Relaxed structures: Zn2SnGeO6

In Zn2SnGeO6, every Ge atom was replaced by Si or Hf. Each began in the structure of Zn2SnGeO6, and the atoms and the lattice relaxed within its symmetry.

Zn2SnHfO6 (R3), held on the lattice of Zn2SnGeO6, relaxed in PBE (GPAW):
{"group": "R3", "cell": {"a": 5.211, "c": 13.746}, "sites": [["Hf", "3a", 0, 0, 0.9958], ["O", "9b", 0.006, 0.7004, 0.5959], ["O", "9b", 0.0109, 0.3101, 0.0969], ["Sn", "3a", 0, 0, 0.4984], ["Zn", "3a", 0, 0, 0.2129], ["Zn", "3a", 0, 0, 0.7175]]}
